Relaxed structures: PdPS

Sheets with different numbers of (100) layers were taken from layered PdPS, stacked as in the bulk. Each sheet stands free in vacuum, and its atoms and in-plane lattice relaxed.

PdPS (Pbcn), relaxed in HSE06+D3 (VASP):
{"group": "Pbcn", "cell": {"a": 13.644, "b": 5.646, "c": 5.667}, "sites": [["P", "8d", 0.0797, 0.1303, 0.7787], ["Pd", "8d", 0.1114, 0.248, 0.1572], ["S", "8d", 0.1491, 0.363, 0.5437]]}

PdPS (Pbcn), relaxed in rVV10 (our DFT code):
{"group": "Pbcn", "cell": {"a": 13.614, "b": 5.771, "c": 5.797}, "sites": [["P", "8d", 0.0814, 0.1314, 0.7817], ["Pd", "8d", 0.113, 0.2471, 0.1598], ["S", "8d", 0.1535, 0.3631, 0.5473]]}

PdPS (Pbcn), relaxed in r2SCAN+rVV10 (our DFT code):
{"group": "Pbcn", "cell": {"a": 13.395, "b": 5.686, "c": 5.704}, "sites": [["P", "8d", 0.0815, 0.1305, 0.7811], ["Pd", "8d", 0.1129, 0.2467, 0.1588], ["S", "8d", 0.1526, 0.364, 0.5454]]}

A sheet of PdPS (Pbcn), 1 layer, relaxed in HSE06+D3 (VASP):
12
Lattice="5.6277 0 0 0 5.6635 0 0 0 17.1798" pbc="T T F"
S 3.591 0.251 6.523
S 2.036 3.083 6.523
Pd 1.405 0.896 7.078
Pd 4.223 3.728 7.078
P 4.889 1.579 7.499
P 0.739 4.411 7.499
P 4.889 1.253 9.681
P 0.739 4.085 9.681
Pd 1.405 1.936 10.102
Pd 4.223 4.767 10.102
S 3.591 2.581 10.657
S 2.036 5.412 10.657

A sheet of PdPS (Pbcn), 1 layer, relaxed in rVV10 (our DFT code):
12
Lattice="5.7378 0 0 0 5.7782 0 0 0 17.1798" pbc="T T F"
S 3.659 0.272 6.47
S 2.079 3.161 6.47
Pd 1.43 0.927 7.067
Pd 4.308 3.816 7.067
P 4.978 1.624 7.476
P 0.76 4.513 7.476
P 4.978 1.265 9.703
P 0.76 4.154 9.703
Pd 1.43 1.962 10.113
Pd 4.308 4.851 10.113
S 3.659 2.617 10.71
S 2.079 5.506 10.71

A sheet of PdPS (Pbcn), 1 layer, relaxed in r2SCAN+D3(BJ) (our DFT code):
12
Lattice="5.6509 0 0 0 5.6853 0 0 0 17.1798" pbc="T T F"
S 3.6 0.258 6.515
S 2.051 3.1 6.515
Pd 1.406 0.906 7.094
Pd 4.245 3.748 7.094
P 4.907 1.595 7.495
P 0.744 4.437 7.495
P 4.907 1.248 9.685
P 0.744 4.091 9.685
Pd 1.406 1.937 10.085
Pd 4.245 4.78 10.085
S 3.6 2.585 10.664
S 2.051 5.428 10.664

A sheet of PdPS (Pbcn), 1 layer, relaxed in r2SCAN+rVV10 (our DFT code):
12
Lattice="5.6561 0 0 0 5.6896 0 0 0 17.1798" pbc="T T F"
S 3.601 0.257 6.519
S 2.055 3.101 6.519
Pd 1.408 0.907 7.099
Pd 4.248 3.752 7.099
P 4.912 1.596 7.494
P 0.744 4.441 7.494
P 4.912 1.248 9.685
P 0.744 4.093 9.685
Pd 1.408 1.938 10.081
Pd 4.248 4.783 10.081
S 3.601 2.588 10.661
S 2.055 5.433 10.661

A sheet of PdPS (Pbcn), 2 layers, relaxed in HSE06+D3 (VASP):
24
Lattice="5.6359 0 0 0 5.6649 0 0 0 23.988" pbc="T T F"
S 3.595 0.25 6.508
S 2.041 3.082 6.508
Pd 1.407 0.895 7.063
Pd 4.228 3.727 7.063
P 4.898 1.578 7.475
P 0.738 4.41 7.475
P 4.899 1.252 9.655
P 0.737 4.085 9.655
Pd 1.398 1.941 10.098
Pd 4.238 4.773 10.098
S 3.593 2.583 10.613
S 2.043 5.415 10.613
S 0.775 2.583 13.375
S 4.861 5.415 13.375
Pd 4.216 1.941 13.89
Pd 1.42 4.773 13.89
P 2.081 1.252 14.333
P 3.554 4.085 14.333
P 2.08 1.578 16.513
P 3.556 4.41 16.513
Pd 4.225 0.895 16.924
Pd 1.41 3.727 16.924
S 0.777 0.25 17.48
S 4.859 3.082 17.48

A sheet of PdPS (Pbcn), 2 layers, relaxed in rVV10 (our DFT code):
24
Lattice="5.7546 0 0 0 5.7874 0 0 0 23.988" pbc="T T F"
S 3.666 0.272 6.474
S 2.088 3.165 6.474
Pd 1.434 0.929 7.07
Pd 4.321 3.822 7.07
P 4.994 1.628 7.464
P 0.761 4.521 7.464
P 4.997 1.264 9.686
P 0.758 4.158 9.686
Pd 1.421 1.969 10.133
Pd 4.333 4.863 10.133
S 3.668 2.619 10.685
S 2.086 5.513 10.685
S 0.791 2.619 13.303
S 4.964 5.513 13.303
Pd 4.299 1.969 13.855
Pd 1.456 4.863 13.855
P 2.119 1.264 14.302
P 3.635 4.158 14.302
P 2.116 1.628 16.524
P 3.638 4.521 16.524
Pd 4.311 0.929 16.918
Pd 1.443 3.822 16.918
S 0.789 0.272 17.514
S 4.966 3.165 17.514

A sheet of PdPS (Pbcn), 2 layers, relaxed in r2SCAN+D3(BJ) (our DFT code):
24
Lattice="5.6637 0 0 0 5.6895 0 0 0 23.988" pbc="T T F"
S 3.604 0.257 6.585
S 2.059 3.101 6.585
Pd 1.409 0.906 7.164
Pd 4.254 3.75 7.164
P 4.92 1.595 7.548
P 0.744 4.44 7.548
P 4.923 1.248 9.734
P 0.741 4.092 9.734
Pd 1.396 1.944 10.174
Pd 4.268 4.788 10.174
S 3.606 2.586 10.701
S 2.058 5.43 10.701
S 0.774 2.586 13.287
S 4.89 5.43 13.287
Pd 4.228 1.944 13.814
Pd 1.436 4.788 13.814
P 2.091 1.248 14.254
P 3.573 4.092 14.254
P 2.088 1.595 16.44
P 3.576 4.44 16.44
Pd 4.241 0.906 16.824
Pd 1.423 3.75 16.824
S 0.773 0.257 17.403
S 4.891 3.101 17.403

A sheet of PdPS (Pbcn), 2 layers, relaxed in r2SCAN+rVV10 (our DFT code):
24
Lattice="5.6712 0 0 0 5.6967 0 0 0 23.988" pbc="T T F"
S 3.608 0.257 6.579
S 2.064 3.105 6.579
Pd 1.411 0.908 7.159
Pd 4.26 3.757 7.159
P 4.927 1.599 7.539
P 0.744 4.447 7.539
P 4.93 1.248 9.727
P 0.742 4.096 9.727
Pd 1.399 1.945 10.163
Pd 4.273 4.793 10.163
S 3.61 2.589 10.695
S 2.061 5.437 10.695
S 0.774 2.589 13.293
S 4.897 5.437 13.293
Pd 4.234 1.945 13.825
Pd 1.437 4.793 13.825
P 2.094 1.248 14.261
P 3.577 4.096 14.261
P 2.091 1.599 16.449
P 3.58 4.447 16.449
Pd 4.247 0.908 16.829
Pd 1.424 3.757 16.829
S 0.772 0.257 17.409
S 4.899 3.105 17.409
